Relaxed structures: NbTa3C2

In NbTa3C2, a fraction x of the Nb atoms was replaced by Hf. Every composition used one cell of 12 atoms with 2 of these sites, and the atoms and the lattice relaxed.

HfNbTa6C4 (Cm), relaxed in PBEsol (GPAW):
{"group": "Cm", "cell": {"a": 9.928, "b": 6.222, "c": 7.319, "beta": 132.49}, "sites": [["C", "2a", 0.0004, 0.5, 0.5001], ["C", "2a", 0.4984, 0.5, 0.4963], ["C", "4b", 0.2524, 0.2529, 0.0018], ["Hf", "2a", 0.0353, 0, 0.835], ["Nb", "2a", 0.4595, 0.5, 0.168], ["Ta", "2a", 0.0419, 0.5, 0.8337], ["Ta", "2a", 0.4611, 0, 0.1649], ["Ta", "4b", 0.2071, 0.2476, 0.6652], ["Ta", "4b", 0.2921, 0.2492, 0.334]]}
